Relaxed structures: In6AlP6As

In In6AlP6As, one P atom in 12 (site 4 of 6) was replaced by Si, S or Se. All runs used one cell of 28 atoms, in which the atoms and the lattice relaxed.

In6AlP6As (P1), relaxed in r2SCAN:
28
Lattice="-6.8778 2.0752 -0.0021 -0.0002 8.3 0 1.2466 4.15 -12.3923" pbc="T T T"
P 0.695 6.225 -11.263
P 0.694 10.375 -11.263
In -1.822 6.225 -10.739
In -1.823 10.375 -10.739
As -2.463 4.15 -9.298
As -2.463 8.3 -9.298
In -5.061 8.3 -8.949
In -5.061 12.45 -8.949
P -5.62 6.225 -7.568
P -5.62 10.375 -7.568
In -1.216 4.15 -6.992
In -1.216 8.3 -6.993
P -1.856 6.225 -5.656
P -1.856 10.375 -5.656
In -4.382 6.225 -5.331
In -4.382 10.375 -5.332
P -5.012 4.151 -3.99
P -5.012 8.301 -3.99
In -0.625 2.074 -3.418
In -0.625 6.224 -3.418
P -1.235 4.15 -2.046
P -1.235 8.3 -2.046
In -3.793 4.15 -1.749
In -3.793 8.3 -1.749
P -4.528 2.075 -0.45
P -4.528 6.225 -0.45
Al -6.873 6.225 -0.016
Al -6.873 10.375 -0.016

In6AlP6As (P1), relaxed in PBEsol:
28
Lattice="-6.8482 2.0676 -0.0037 -0.0004 8.2694 -0.0001 1.2383 4.1348 -12.3313" pbc="T T T"
P 0.688 6.203 -11.206
P 0.688 10.337 -11.206
In -1.816 6.202 -10.688
In -1.817 10.337 -10.688
As -2.455 4.135 -9.252
As -2.455 8.27 -9.252
In -5.045 8.27 -8.906
In -5.045 12.405 -8.906
P -5.598 6.203 -7.533
P -5.598 10.338 -7.533
In -1.212 4.134 -6.954
In -1.212 8.269 -6.954
P -1.85 6.202 -5.627
P -1.85 10.337 -5.627
In -4.365 6.203 -5.307
In -4.365 10.337 -5.307
P -4.993 4.136 -3.973
P -4.993 8.27 -3.973
In -0.623 2.067 -3.4
In -0.623 6.201 -3.4
P -1.232 4.134 -2.04
P -1.233 8.269 -2.04
In -3.776 4.135 -1.744
In -3.776 8.269 -1.745
P -4.503 2.067 -0.453
P -4.503 6.202 -0.453
Al -6.843 6.203 -0.015
Al -6.843 10.337 -0.015

In6AlP6As (P1), relaxed in r2SCAN+rVV10:
28
Lattice="-6.8543 2.0681 -0.0026 -0.0002 8.272 -0.0001 1.2415 4.1361 -12.3494" pbc="T T T"
P 0.692 6.204 -11.224
P 0.691 10.34 -11.224
In -1.817 6.204 -10.701
In -1.817 10.34 -10.701
As -2.454 4.136 -9.265
As -2.455 8.272 -9.265
In -5.044 8.272 -8.92
In -5.045 12.408 -8.92
P -5.602 6.204 -7.544
P -5.602 10.34 -7.544
In -1.213 4.136 -6.967
In -1.213 8.272 -6.967
P -1.85 6.204 -5.636
P -1.85 10.34 -5.636
In -4.368 6.204 -5.315
In -4.368 10.34 -5.315
P -4.996 4.137 -3.978
P -4.996 8.273 -3.978
In -0.624 2.067 -3.406
In -0.624 6.203 -3.406
P -1.232 4.136 -2.038
P -1.232 8.272 -2.038
In -3.779 4.136 -1.745
In -3.78 8.272 -1.745
P -4.512 2.068 -0.45
P -4.512 6.204 -0.45
Al -6.849 6.204 -0.015
Al -6.85 10.34 -0.015

In6AlP6As (P1), relaxed in HSE06:
28
Lattice="-6.8736 2.0732 -0.0005 0 8.2926 0.0008 1.2485 4.145 -12.3863" pbc="T T T"
P 0.695 6.218 -11.253
P 0.695 10.364 -11.253
In -1.82 6.218 -10.733
In -1.82 10.365 -10.733
As -2.46 4.145 -9.293
As -2.46 8.291 -9.293
In -5.057 8.292 -8.941
In -5.057 12.438 -8.94
P -5.616 6.219 -7.561
P -5.616 10.365 -7.56
In -1.214 4.146 -6.989
In -1.214 8.292 -6.988
P -1.854 6.219 -5.654
P -1.854 10.365 -5.653
In -4.378 6.219 -5.326
In -4.378 10.365 -5.326
P -5.007 4.146 -3.986
P -5.007 8.292 -3.986
In -0.623 2.073 -3.418
In -0.623 6.219 -3.417
P -1.234 4.146 -2.048
P -1.234 8.292 -2.048
In -3.79 4.146 -1.748
In -3.79 8.293 -1.747
P -4.521 2.073 -0.451
P -4.521 6.219 -0.45
Al -6.869 6.219 -0.015
Al -6.869 10.366 -0.014

Si substituting for P (site 4 of 6) in In6AlP6As (P1), 1 in 12, relaxed in r2SCAN:
28
Lattice="-6.8658 2.0677 0.0006 0.0174 8.3287 -0.0014 1.2595 4.169 -12.4586" pbc="T T T"
Si 0.74 6.261 -11.34
P 0.714 10.417 -11.317
In -1.809 6.231 -10.783
In -1.809 10.399 -10.8
As -2.459 8.32 -9.338
As -2.449 12.477 -9.341
In -5.112 8.312 -8.993
In -5.052 12.475 -8.984
P -5.584 6.224 -7.576
P -5.574 10.398 -7.573
In -1.206 4.146 -7.04
In -1.202 8.336 -7.037
P -1.837 6.24 -5.723
P -1.822 10.407 -5.677
In -4.357 6.227 -5.339
In -4.351 10.412 -5.332
P -4.98 4.158 -3.978
P -4.974 8.318 -4.01
In -0.61 6.241 -3.487
In -0.608 2.09 -3.426
P -1.216 4.19 -2.084
P -1.193 8.308 -2.102
In -3.74 8.335 -1.77
In -3.766 4.162 -1.729
P -4.494 6.269 -0.465
P -4.51 2.068 -0.443
Al -6.852 6.273 -0.029
Al -0.004 8.296 -0.029

Si substituting for P (site 4 of 6) in In6AlP6As (P1), 1 in 12, relaxed in PBEsol:
28
Lattice="-6.8435 2.0599 0.0017 0.0121 8.2796 -0.0007 1.2542 4.1427 -12.4055" pbc="T T T"
Si 0.728 6.22 -11.289
P 0.702 10.354 -11.261
In -1.809 10.338 -10.754
In -1.798 6.204 -10.749
As -2.464 4.131 -9.299
As -2.466 8.272 -9.289
In -5.1 8.269 -8.954
In -5.045 12.405 -8.941
P -5.568 6.193 -7.541
P -5.562 10.34 -7.535
In -1.202 4.121 -7.01
In -1.199 8.289 -7.006
P -1.834 6.203 -5.698
P -1.822 10.348 -5.648
In -4.344 6.191 -5.317
In -4.341 10.354 -5.309
P -4.965 4.136 -3.958
P -4.961 8.27 -3.991
In -0.61 6.202 -3.476
In -0.606 2.079 -3.411
P -1.217 4.166 -2.074
P -1.193 8.257 -2.095
In -3.725 8.287 -1.766
In -3.755 4.136 -1.722
P -4.478 6.234 -0.463
P -4.495 2.052 -0.445
Al -6.831 6.24 -0.025
Al -0.004 8.247 -0.029

Si substituting for P (site 4 of 6) in In6AlP6As (P1), 1 in 12, relaxed in r2SCAN+rVV10:
28
Lattice="-6.8397 2.0597 0 0.0186 8.3004 -0.0015 1.2543 4.1552 -12.4158" pbc="T T T"
Si 0.737 6.241 -11.302
P 0.71 10.383 -11.277
In -1.803 10.363 -10.763
In -1.803 6.209 -10.745
As -2.451 8.291 -9.305
As -2.439 12.433 -9.307
In -5.094 8.283 -8.962
In -5.033 12.432 -8.954
P -5.561 6.202 -7.551
P -5.551 10.362 -7.548
In -1.201 4.131 -7.016
In -1.196 8.308 -7.013
P -1.829 6.218 -5.705
P -1.813 10.372 -5.657
In -4.34 6.204 -5.322
In -4.334 10.377 -5.316
P -4.96 4.144 -3.964
P -4.954 8.289 -3.998
In -0.608 6.219 -3.477
In -0.606 2.084 -3.413
P -1.211 4.177 -2.077
P -1.186 8.279 -2.096
In -3.723 8.308 -1.766
In -3.751 4.147 -1.723
P -4.475 6.249 -0.465
P -4.492 2.061 -0.441
Al -6.826 6.252 -0.028
Al -0.005 8.267 -0.027

Si substituting for P (site 4 of 6) in In6AlP6As (P1), 1 in 12, relaxed in HSE06:
28
Lattice="-6.8755 2.0689 0.0015 0.0111 8.3124 -0.0104 1.2635 4.1734 -12.45" pbc="T T T"
Si 0.736 6.261 -11.328
P 0.708 10.407 -11.311
In -1.805 6.229 -10.788
In -1.811 10.391 -10.801
As -2.465 8.317 -9.336
As -2.464 12.466 -9.342
In -5.106 8.305 -8.981
In -5.062 12.462 -8.982
P -5.599 6.224 -7.568
P -5.59 10.391 -7.571
In -1.207 4.147 -7.036
In -1.203 8.325 -7.038
P -1.846 6.238 -5.719
P -1.833 10.396 -5.684
In -4.363 6.223 -5.337
In -4.359 10.4 -5.337
P -4.99 4.16 -3.976
P -4.987 8.313 -4.011
In -0.612 6.235 -3.488
In -0.608 2.092 -3.429
P -1.223 4.188 -2.087
P -1.203 8.302 -2.107
In -3.747 8.322 -1.777
In -3.773 4.157 -1.732
P -4.5 6.263 -0.471
P -4.52 2.068 -0.449
Al -6.86 6.261 -0.034
Al -0.004 8.274 -0.037

S substituting for P (site 4 of 6) in In6AlP6As (P1), 1 in 12, relaxed in r2SCAN:
28
Lattice="-6.9022 2.0989 -0.0138 -0.0131 8.3522 0.0287 1.2099 4.1314 -12.3725" pbc="T T T"
S 0.685 6.204 -11.254
P 0.651 10.393 -11.219
In -1.96 6.22 -10.73
In -1.875 10.418 -10.741
As -2.455 8.325 -9.289
As -2.495 12.477 -9.258
In -5.033 8.338 -8.85
In -5.107 12.512 -8.929
P -5.675 6.234 -7.578
P -5.678 10.429 -7.552
In -1.249 4.169 -6.961
In -1.252 8.334 -6.938
P -1.893 6.244 -5.624
P -1.892 10.424 -5.615
In -4.427 6.261 -5.33
In -4.425 10.44 -5.307
P -5.055 4.172 -4
P -5.063 8.343 -3.99
In -0.641 2.087 -3.399
In -0.646 6.262 -3.374
P -1.255 4.165 -2.011
P -1.259 8.35 -2
In -3.825 4.194 -1.766
In -3.836 8.345 -1.753
P -4.56 2.092 -0.496
P -4.575 6.263 -0.448
Al -0.008 4.213 0.001
Al -6.902 10.403 -0.009

S substituting for P (site 4 of 6) in In6AlP6As (P1), 1 in 12, relaxed in PBEsol:
28
Lattice="-6.8717 2.0921 -0.0133 -0.0146 8.3202 0.0304 1.2038 4.1126 -12.3091" pbc="T T T"
S 0.675 6.178 -11.188
P 0.646 10.35 -11.159
In -1.95 6.192 -10.674
In -1.867 10.378 -10.69
As -2.443 8.293 -9.24
As -2.487 12.424 -9.204
In -5.089 12.464 -8.882
In -5.013 8.304 -8.804
P -5.652 6.208 -7.537
P -5.655 10.389 -7.514
In -1.243 4.154 -6.918
In -1.247 8.3 -6.895
P -1.884 6.22 -5.587
P -1.886 10.383 -5.584
In -4.408 6.238 -5.303
In -4.408 10.399 -5.281
P -5.036 4.154 -3.985
P -5.043 8.312 -3.971
In -0.639 2.077 -3.382
In -0.641 6.239 -3.349
P -1.252 4.146 -2.007
P -1.259 8.319 -1.99
In -3.807 4.179 -1.763
In -3.822 8.314 -1.744
P -4.532 2.086 -0.497
P -4.552 6.237 -0.45
Al -0.01 4.192 0.006
Al -6.872 10.37 -0.001

S substituting for P (site 4 of 6) in In6AlP6As (P1), 1 in 12, relaxed in r2SCAN+rVV10:
28
Lattice="-6.8764 2.0926 -0.018 -0.0135 8.3258 0.0298 1.197 4.1163 -12.3187" pbc="T T T"
S 0.674 6.182 -11.202
P 0.642 10.357 -11.168
In -1.956 6.197 -10.688
In -1.874 10.384 -10.695
As -2.448 8.295 -9.249
As -2.49 12.436 -9.217
In -5.094 12.472 -8.894
In -5.019 8.311 -8.821
P -5.659 6.215 -7.552
P -5.66 10.395 -7.526
In -1.249 4.156 -6.93
In -1.252 8.307 -6.907
P -1.89 6.224 -5.597
P -1.889 10.391 -5.59
In -4.416 6.242 -5.314
In -4.414 10.407 -5.289
P -5.04 4.158 -3.989
P -5.048 8.317 -3.978
In -0.643 2.079 -3.383
In -0.647 6.242 -3.355
P -1.252 4.15 -2.001
P -1.259 8.324 -1.987
In -3.812 4.182 -1.764
In -3.826 8.318 -1.748
P -4.542 2.086 -0.497
P -4.559 6.241 -0.447
Al -0.011 4.198 0.007
Al -6.877 10.371 -0.006

S substituting for P (site 4 of 6) in In6AlP6As (P1), 1 in 12, relaxed in HSE06:
28
Lattice="-6.8912 2.084 -0.0144 -0.0003 8.3347 0.0047 1.2248 4.1602 -12.4074" pbc="T T T"
S 0.693 6.234 -11.299
P 0.674 10.413 -11.264
In -1.944 6.236 -10.76
In -1.85 10.426 -10.781
As -2.467 4.149 -9.308
As -2.437 8.343 -9.323
In -5.076 12.496 -8.971
In -5.017 8.333 -8.889
P -5.65 6.235 -7.597
P -5.646 10.426 -7.583
In -1.232 4.169 -6.982
In -1.23 8.33 -6.975
P -1.875 6.248 -5.657
P -1.868 10.417 -5.653
In -4.407 6.246 -5.349
In -4.398 10.42 -5.338
P -5.032 4.167 -4.005
P -5.04 8.33 -4.017
In -0.63 2.082 -3.417
In -0.633 6.249 -3.409
P -1.245 4.161 -2.037
P -1.247 8.336 -2.04
In -3.811 4.178 -1.771
In -3.821 8.325 -1.778
P -4.548 2.085 -0.493
P -4.55 6.25 -0.461
Al 0.001 4.208 -0.023
Al -6.883 10.373 -0.047

Se substituting for P (site 4 of 6) in In6AlP6As (P1), 1 in 12, relaxed in r2SCAN:
28
Lattice="-6.9215 2.1075 -0.0058 -0.0151 8.3799 0.0309 1.2258 4.1416 -12.4221" pbc="T T T"
Se 0.68 6.223 -11.277
P 0.654 10.423 -11.257
In -1.885 10.452 -10.782
In -2.035 6.24 -10.737
As -2.466 8.366 -9.304
As -2.513 12.501 -9.279
In -5.124 12.547 -8.944
In -5.03 8.372 -8.793
P -5.686 6.241 -7.578
P -5.695 10.478 -7.54
In -1.248 4.177 -6.988
In -1.254 8.366 -6.955
P -1.896 6.261 -5.662
P -1.894 10.461 -5.629
In -4.429 6.275 -5.334
In -4.428 10.481 -5.302
P -5.057 4.186 -3.998
P -5.063 8.368 -4.002
In -0.629 2.097 -3.417
In -0.636 6.276 -3.423
P -1.255 4.191 -2.045
P -1.245 8.362 -2.044
In -3.829 4.209 -1.763
In -3.817 8.373 -1.77
P -4.559 2.085 -0.507
P -4.573 6.298 -0.461
Al -6.91 6.405 -0.055
Al -6.904 10.368 -0.054

Se substituting for P (site 4 of 6) in In6AlP6As (P1), 1 in 12, relaxed in PBEsol:
28
Lattice="-6.892 2.1 -0.0045 -0.016 8.3468 0.0319 1.2219 4.1234 -12.3608" pbc="T T T"
Se 0.674 6.197 -11.217
P 0.65 10.38 -11.195
In -2.025 6.212 -10.681
In -1.876 10.411 -10.732
As -2.454 8.334 -9.256
As -2.503 12.446 -9.227
In -5.103 12.498 -8.896
In -5.01 8.338 -8.749
P -5.662 6.215 -7.538
P -5.671 10.437 -7.501
In -1.24 4.161 -6.946
In -1.248 8.331 -6.914
P -1.888 6.235 -5.628
P -1.887 10.418 -5.6
In -4.41 6.25 -5.306
In -4.41 10.438 -5.276
P -5.038 4.169 -3.981
P -5.043 8.335 -3.983
In -0.626 2.088 -3.401
In -0.632 6.252 -3.401
P -1.253 4.172 -2.041
P -1.245 8.331 -2.038
In -3.811 4.193 -1.758
In -3.802 8.341 -1.762
P -4.532 2.078 -0.508
P -4.548 6.272 -0.463
Al -6.881 6.378 -0.051
Al -6.874 10.332 -0.048

Se substituting for P (site 4 of 6) in In6AlP6As (P1), 1 in 12, relaxed in r2SCAN+rVV10:
28
Lattice="-6.8934 2.1 -0.0098 -0.0145 8.352 0.0314 1.2135 4.1269 -12.371" pbc="T T T"
Se 0.671 6.201 -11.229
P 0.646 10.387 -11.208
In -2.032 6.217 -10.696
In -1.882 10.416 -10.74
As -2.457 8.337 -9.267
As -2.506 12.458 -9.241
In -5.108 12.505 -8.912
In -5.013 8.344 -8.765
P -5.666 6.22 -7.554
P -5.674 10.442 -7.515
In -1.247 4.163 -6.959
In -1.254 8.337 -6.925
P -1.892 6.239 -5.638
P -1.889 10.426 -5.606
In -4.417 6.253 -5.319
In -4.415 10.445 -5.286
P -5.04 4.172 -3.986
P -5.045 8.339 -3.99
In -0.631 2.09 -3.402
In -0.636 6.255 -3.406
P -1.252 4.176 -2.036
P -1.242 8.335 -2.034
In -3.814 4.195 -1.759
In -3.803 8.345 -1.767
P -4.539 2.078 -0.508
P -4.554 6.276 -0.461
Al -6.884 6.382 -0.054
Al -6.875 10.333 -0.053

Se substituting for P (site 4 of 6) in In6AlP6As (P1), 1 in 12, relaxed in HSE06:
28
Lattice="-6.899 2.0902 -0.0082 0.0027 8.3695 0.0047 1.239 4.1781 -12.4602" pbc="T T T"
Se 0.692 6.263 -11.325
P 0.684 10.456 -11.31
In -2.019 6.261 -10.769
In -1.85 10.469 -10.828
As -2.44 8.393 -9.344
As -2.471 12.518 -9.331
In -5.078 12.541 -8.994
In -5.004 8.372 -8.834
P -5.648 6.245 -7.604
P -5.647 10.482 -7.579
In -1.229 4.179 -7.01
In -1.228 8.37 -6.996
P -1.871 6.27 -5.7
P -1.86 10.462 -5.671
In -4.401 6.264 -5.357
In -4.391 10.467 -5.336
P -5.026 4.184 -4.007
P -5.029 8.361 -4.033
In -0.623 6.27 -3.458
In -0.619 2.096 -3.434
P -1.24 4.191 -2.071
P -1.231 8.358 -2.087
In -3.808 4.195 -1.77
In -3.799 8.358 -1.797
P -4.539 2.08 -0.507
P -4.536 6.287 -0.475
Al -6.876 6.387 -0.082
Al -6.871 10.342 -0.097
